Relaxed structures from a DFT study of Y on Ti's site in Pb2ZrTiO6 (R3m)

They can include metastable forms and reference structures, such as a clean host or a free molecule. Learned potentials proposed many of the starting structures, and made any amorphous part.

A periodic cell (36 O, 12 Pb, 5 Ti, 1 Y and 6 Zr atoms, charge -1), relaxed in HSE06:
60
Lattice="5.7339 -6.621 -4.7477 -2.867 8.2762 -4.7477 5.7339 6.621 4.7477" pbc="T T T"
O 4.242 2.482 -7.79
Y 2.867 1.661 -6.259
O 5.809 -1.715 -5.285
O 4.496 0.665 -5.283
O 2.878 3.579 -5.294
O 7.15 5.757 -5.344
O 1.42 5.899 -5.256
O 4.305 5.905 -5.274
Pb 2.904 -1.652 -4.702
Pb -0.001 3.314 -4.706
Pb 5.743 3.342 -4.706
Pb 2.87 8.237 -4.741
Zr 8.602 4.924 -3.892
Zr 5.755 0.012 -3.828
Zr 2.87 4.977 -3.833
O 8.647 6.672 -3.038
O 7.183 9.035 -3.036
O 4.232 -0.898 -2.856
O 7.274 -0.913 -2.862
O 5.754 1.764 -2.87
O 1.336 4.097 -2.87
O 4.399 4.107 -2.86
O 7.076 4.088 -2.867
O 2.872 6.761 -2.855
O 1.512 9.042 -2.864
O 4.22 9.053 -2.86
Pb 5.806 -3.223 -2.392
Pb 2.872 1.639 -2.374
Pb 8.629 1.67 -2.411
Pb 0.036 6.578 -2.375
Pb 5.664 6.646 -2.375
Ti 2.884 -1.665 -1.468
Ti 8.609 -1.633 -1.48
Ti 0.011 3.308 -1.466
Ti 5.737 3.331 -1.475
Ti 2.857 8.257 -1.473
O 2.865 0.017 -0.626
O 8.583 0.039 -0.626
O 1.455 2.47 -0.631
O 4.298 2.453 -0.618
O 7.159 2.512 -0.582
O 10.022 2.522 -0.589
O 2.855 9.919 -0.584
O 4.325 12.354 -0.608
O 5.653 4.906 -0.528
O 6.947 7.322 -0.533
O 1.488 7.412 -0.538
O 4.232 7.415 -0.541
Pb 0.013 0.019 -0.043
Pb 2.855 4.994 0.007
Zr 2.924 1.68 0.866
Zr 8.555 1.68 0.86
Zr 5.724 6.602 0.92
O 2.83 3.398 1.887
O 8.622 3.421 1.875
O 4.182 5.708 1.887
O 7.24 5.714 1.888
O 5.69 8.371 1.882
O 4.397 10.711 1.872
Pb 5.748 3.327 2.346

A periodic cell (36 O, 12 Pb, 5 Ti, 1 Y and 6 Zr atoms, charge +1), relaxed in HSE06:
60
Lattice="5.7339 -6.621 -4.7477 -2.867 8.2762 -4.7477 5.7339 6.621 4.7477" pbc="T T T"
O 4.439 1.973 -7.87
O 1.83 3.263 -7.662
Pb 2.9 5.073 -6.963
Y 2.875 1.654 -6.302
O 6.945 5.52 -5.396
O 6.022 -1.766 -5.307
O 3.203 3.602 -5.329
O 1.323 5.621 -5.321
O 4.119 6.101 -5.336
O 4.291 0.435 -5.174
Pb 2.961 -1.7 -4.85
Pb 5.747 3.359 -4.793
Zr 5.835 0.003 -3.862
Zr 8.528 4.963 -3.908
Zr 2.842 4.975 -3.79
O 8.102 6.732 -3.085
O 7.839 -3.381 -2.898
O 4.652 -1.473 -2.899
O 1.705 -0.655 -2.879
O 7.483 -0.683 -2.863
O 1.388 3.939 -2.893
O 7.138 3.917 -2.855
O 2.702 6.774 -2.852
O 1.576 9.288 -2.85
O 5.546 1.635 -2.755
O 4.434 4.184 -2.845
O 4.416 8.942 -2.779
Pb 2.915 1.655 -2.458
Pb 8.637 1.796 -2.496
Pb 0.04 6.514 -2.441
Pb 5.642 6.589 -2.442
Ti 2.801 -1.72 -1.494
Ti 8.61 -1.524 -1.458
Ti 0.025 3.289 -1.485
Ti 2.862 8.242 -1.452
Ti 5.725 3.309 -1.448
O 3.151 -0.004 -0.708
O 1.334 2.225 -0.676
O 9.912 2.684 -0.627
O 6.797 7.575 -0.569
O 7.085 2.39 -0.501
O 4.222 2.631 -0.506
O 5.827 4.915 -0.529
O 4.077 7.274 -0.468
O 1.361 7.558 -0.544
O 3 9.909 -0.531
O 4.217 12.629 -0.522
O 8.826 -0.027 -0.444
Pb 5.743 0.032 -0.048
Pb 2.866 4.982 -0.045
Pb 5.642 9.871 -0.027
Zr 2.841 1.591 0.813
Zr 8.6 1.748 0.883
Zr 5.751 6.58 0.893
O 8.279 3.462 1.892
O 4.313 5.434 1.917
O 5.458 8.347 1.854
O 4.375 10.911 1.893
Pb 5.691 3.203 2.238
Pb 5.803 6.607 4.532

A periodic cell (36 O, 12 Pb, 5 Ti, 1 Y and 6 Zr atoms, charge -1), relaxed in DD-RSH-CAM:
60
Lattice="5.7339 -6.621 -4.7477 -2.867 8.2762 -4.7477 5.7339 6.621 4.7477" pbc="T T T"
O 4.25 2.478 -7.794
Y 2.867 1.662 -6.251
O 7.153 5.76 -5.351
O 5.804 -1.717 -5.298
O 4.496 0.67 -5.28
O 2.879 3.574 -5.289
O 1.418 5.893 -5.273
O 4.305 5.896 -5.289
Pb 2.9 -1.654 -4.681
Pb -0.008 3.316 -4.684
Pb 5.747 3.343 -4.688
Pb 2.873 8.238 -4.719
Zr 8.603 4.927 -3.892
Zr 5.754 0.013 -3.822
Zr 2.865 4.975 -3.826
O 8.64 6.667 -3.04
O 7.182 9.044 -3.04
O 4.23 -0.899 -2.863
O 7.277 -0.915 -2.868
O 5.751 1.764 -2.876
O 1.333 4.097 -2.875
O 4.398 4.107 -2.868
O 7.076 4.085 -2.881
O 2.871 6.766 -2.863
O 1.517 9.048 -2.872
O 4.22 9.056 -2.87
Pb 5.803 -3.218 -2.364
Pb 2.868 1.638 -2.352
Pb 8.63 1.666 -2.388
Pb 5.658 6.64 -2.351
Pb 0.041 6.575 -2.349
Ti 2.882 -1.663 -1.475
Ti 8.611 -1.633 -1.486
Ti 0.01 3.305 -1.471
Ti 5.737 3.331 -1.482
Ti 2.857 8.259 -1.479
O 2.867 0.015 -0.632
O 8.588 0.034 -0.627
O 1.453 2.467 -0.636
O 4.3 2.455 -0.627
O 7.158 2.512 -0.592
O 10.022 2.518 -0.6
O 1.487 7.414 -0.55
O 4.235 7.418 -0.556
O 2.858 9.92 -0.592
O 4.324 12.36 -0.612
O 5.658 4.906 -0.542
O 6.95 7.322 -0.535
Pb 0.012 0.019 -0.026
Pb 2.858 4.997 0.029
Zr 2.925 1.68 0.869
Zr 8.556 1.68 0.86
Zr 5.727 6.603 0.924
O 2.836 3.399 1.877
O 8.614 3.423 1.864
O 4.181 5.708 1.883
O 7.24 5.716 1.882
O 5.693 8.371 1.875
O 4.395 10.707 1.861
Pb 5.747 3.331 2.367

A periodic cell (36 O, 12 Pb, 5 Ti, 1 Y and 6 Zr atoms, charge +1), relaxed in DD-RSH-CAM:
60
Lattice="5.7339 -6.621 -4.7477 -2.867 8.2762 -4.7477 5.7339 6.621 4.7477" pbc="T T T"
O 4.423 1.997 -7.875
O 1.822 3.269 -7.656
Pb 2.898 5.073 -6.957
Y 2.879 1.658 -6.284
O 6.949 5.545 -5.4
O 4.128 6.091 -5.356
O 5.998 -1.77 -5.334
O 3.176 3.624 -5.333
O 1.335 5.647 -5.337
O 4.332 0.451 -5.175
Pb 2.988 -1.695 -4.807
Pb 5.733 3.387 -4.758
Zr 5.848 0.011 -3.85
Zr 8.519 4.963 -3.909
Zr 2.839 4.978 -3.793
O 8.148 6.726 -3.08
O 7.812 -3.397 -2.915
O 4.677 -1.478 -2.911
O 1.692 -0.686 -2.882
O 7.48 -0.709 -2.862
O 7.109 3.949 -2.862
O 1.371 3.962 -2.907
O 4.421 4.177 -2.854
O 2.723 6.78 -2.864
O 1.562 9.264 -2.862
O 5.585 1.653 -2.774
O 4.375 8.978 -2.811
Pb 8.645 1.831 -2.461
Pb 2.907 1.641 -2.427
Pb 0.043 6.515 -2.399
Pb 5.655 6.57 -2.399
Ti 2.793 -1.732 -1.492
Ti 8.605 -1.502 -1.453
Ti 0.035 3.286 -1.502
Ti 5.72 3.3 -1.452
Ti 2.86 8.236 -1.465
O 3.106 -0.012 -0.715
O 1.347 2.24 -0.698
O 9.932 2.673 -0.633
O 1.386 7.508 -0.56
O 6.819 7.52 -0.561
O 2.959 9.909 -0.558
O 8.805 -0.006 -0.459
O 7.108 2.429 -0.518
O 4.231 2.593 -0.532
O 5.784 4.917 -0.547
O 4.099 7.3 -0.495
O 4.215 12.604 -0.536
Pb 0.09 -0.032 -0.18
Pb 5.749 0.031 -0.009
Pb 2.871 5.003 -0.008
Pb 5.631 9.857 0.005
Zr 2.832 1.59 0.811
Zr 8.603 1.76 0.888
Zr 5.754 6.567 0.905
O 5.489 8.341 1.846
O 8.307 3.475 1.891
O 4.293 5.455 1.914
O 4.361 10.853 1.864
Pb 5.681 3.182 2.27

A periodic cell (36 O, 12 Pb, 6 Ti and 6 Zr atoms), relaxed in DD-RSH-CAM:
60
Lattice="5.7339 -6.621 -4.7477 -2.867 8.2762 -4.7477 5.7339 6.621 4.7477" pbc="T T T"
Pb 2.848 1.689 -9.47
O 4.171 2.486 -7.615
Pb 2.92 4.938 -7.135
Ti 2.949 1.646 -6.225
O 5.797 -1.659 -5.322
O 4.293 0.865 -5.284
O 2.827 3.318 -5.336
O 1.416 5.806 -5.311
O 4.312 5.791 -5.331
O 7.164 5.816 -5.315
Pb 0.137 3.337 -4.725
Pb 5.904 3.296 -4.742
Pb 2.86 8.296 -4.716
Zr 5.715 -0.011 -3.875
Zr 2.966 4.951 -3.857
Zr 8.689 4.973 -3.843
O 4.208 -0.868 -2.863
O 7.268 -0.851 -2.887
O 5.87 1.744 -2.886
O 4.42 4.044 -2.851
O 1.394 4.127 -2.896
O 7.132 4.115 -2.886
O 2.812 6.703 -2.881
O 8.571 6.729 -2.862
O 1.489 9.028 -2.875
O 4.2 9.047 -2.87
O 7.197 9.019 -2.89
Pb 8.43 1.647 -2.415
Pb 2.794 1.663 -2.382
Pb 0.265 6.581 -2.429
Pb 5.924 6.683 -2.409
Ti 2.913 -1.649 -1.482
Ti 8.619 -1.645 -1.478
Ti -0.034 3.299 -1.475
Ti 5.709 3.34 -1.483
Ti 2.93 8.314 -1.476
O 2.851 -0.002 -0.573
O 8.581 -0.004 -0.586
O 1.46 2.496 -0.583
O 4.345 2.47 -0.562
O 7.191 2.498 -0.588
O 5.782 4.953 -0.57
O 7.197 7.44 -0.582
O 1.462 7.453 -0.58
O 4.307 7.475 -0.56
O 4.311 12.414 -0.578
O 10.093 2.482 -0.53
O 2.822 9.918 -0.548
Pb 2.822 4.966 0.023
Pb 8.534 4.976 0.03
Zr 2.876 1.657 0.893
Zr 8.586 1.675 0.886
Zr 5.71 6.647 0.879
O 2.836 3.408 1.87
O 8.589 3.416 1.875
O 4.245 5.714 1.885
O 7.225 5.723 1.855
O 5.837 8.381 1.878
O 4.427 10.697 1.897
Pb 5.765 3.452 2.354

A periodic cell (36 O, 12 Pb, 5 Ti, 1 Y and 6 Zr atoms, charge +1), relaxed in HSE06:
60
Lattice="5.7339 -6.621 -4.7477 -2.867 8.2762 -4.7477 5.7339 6.621 4.7477" pbc="T T T"
O 4.233 2.47 -7.84
Y 2.978 1.726 -6.198
O 2.521 3.579 -5.274
O 7.075 5.682 -5.321
O 4.278 5.823 -5.256
O 5.808 -1.771 -5.181
O 4.35 0.469 -5.206
O 1.378 6.005 -5.135
Pb 3.088 -1.598 -4.762
Pb 0.113 3.298 -4.817
Pb 5.862 3.556 -4.804
Pb 2.84 8.211 -4.775
Zr 8.623 4.937 -3.936
Zr 2.867 4.984 -3.862
Zr 5.81 0.086 -3.817
O 7.43 7.959 -3.29
O 8.246 6.796 -3.015
O 7.032 4.077 -2.886
O 1.574 9.09 -2.854
O 4.289 -0.985 -2.824
O 7.233 -0.962 -2.819
O 5.663 1.733 -2.758
O 4.332 4.068 -2.846
O 1.243 4.187 -2.824
O 2.782 6.749 -2.798
O 4.378 8.949 -2.769
Pb 5.925 -3.064 -2.528
Pb 8.882 1.734 -2.54
Pb 3.057 1.695 -2.411
Pb 0.211 6.557 -2.421
Pb 5.528 6.667 -2.44
Ti 2.944 -1.676 -1.481
Ti 8.626 -1.564 -1.476
Ti 0.058 3.36 -1.467
Ti 5.728 3.376 -1.519
Ti 2.867 8.294 -1.453
O 2.893 0.057 -0.665
O 1.452 2.444 -0.651
O 8.519 0.028 -0.592
O 4.277 2.518 -0.595
O 6.859 7.529 -0.562
O 10.091 2.384 -0.462
O 5.616 4.929 -0.514
O 1.403 7.467 -0.539
O 2.814 9.932 -0.483
O 4.271 12.454 -0.534
Pb 0.303 0.221 -0.407
O 7.108 2.554 -0.439
O 4.124 7.404 -0.444
Pb 2.935 4.981 -0.008
Zr 8.443 1.747 0.724
Zr 5.773 6.607 0.85
Zr 2.966 1.693 0.873
O 2.806 3.401 1.878
O 4.207 5.722 1.943
O 7.235 5.676 1.866
O 5.571 8.372 1.894
O 8.673 3.277 2.012
O 4.238 10.794 2.056
Pb 5.808 3.497 2.293

A periodic cell (36 O, 12 Pb, 5 Ti, 1 Y and 6 Zr atoms, net moment 1 μB), relaxed in HSE06:
60
Lattice="5.7339 -6.621 -4.7477 -2.867 8.2762 -4.7477 5.7339 6.621 4.7477" pbc="T T T"
O 3.987 2.758 -7.858
Y 2.932 1.675 -6.258
O 4.703 0.73 -5.462
O 4.322 5.768 -5.305
O 7.146 5.789 -5.347
O 5.772 -1.773 -5.175
O 2.569 3.536 -5.191
O 1.407 6.022 -5.241
Pb 5.953 3.322 -4.791
Pb 0.133 3.482 -4.775
Zr 8.68 4.908 -3.885
Zr 3.012 5.022 -3.861
Zr 5.73 -0.052 -3.847
O 8.55 6.682 -3.057
O 4.14 -0.778 -2.862
O 5.951 1.739 -2.938
O 0.224 1.818 -2.892
O 7.02 4.2 -2.878
O 1.218 4.485 -2.854
O 2.942 6.787 -2.862
O 6.947 8.866 -2.879
O 4.016 9.226 -2.885
O 7.248 -0.932 -2.847
O 4.305 3.975 -2.782
O 1.227 8.773 -2.847
Pb 5.78 -3.24 -2.46
Pb 8.428 1.63 -2.453
Pb 5.973 6.62 -2.502
Pb 2.808 1.641 -2.42
Pb 0.407 6.621 -2.342
Ti 2.871 -1.639 -1.478
Ti 8.618 -1.638 -1.498
Ti 5.688 3.339 -1.481
Ti 3.006 8.277 -1.484
Ti -0.066 3.307 -1.445
O 1.586 2.623 -0.714
O 2.674 0.032 -0.64
O 8.507 -0.007 -0.579
O 4.409 2.29 -0.562
O 7.241 2.551 -0.625
O 1.636 7.225 -0.559
O 4.386 7.569 -0.559
O 4.333 12.288 -0.579
O 10.165 2.374 -0.465
O 5.621 4.83 -0.463
O 7.145 7.086 -0.518
O 2.649 9.852 -0.51
Pb 11.375 0.015 -0.096
Pb 5.673 0.009 -0.045
Pb 2.825 4.959 -0.041
Pb 8.502 4.964 -0.006
Zr 2.831 1.686 0.814
Zr 8.524 1.686 0.877
Zr 5.702 6.68 0.892
O 2.881 3.389 1.86
O 8.678 3.402 1.911
O 7.128 5.603 1.884
O 4.195 5.758 1.908
O 4.312 10.614 1.991
Pb 5.737 3.51 2.26
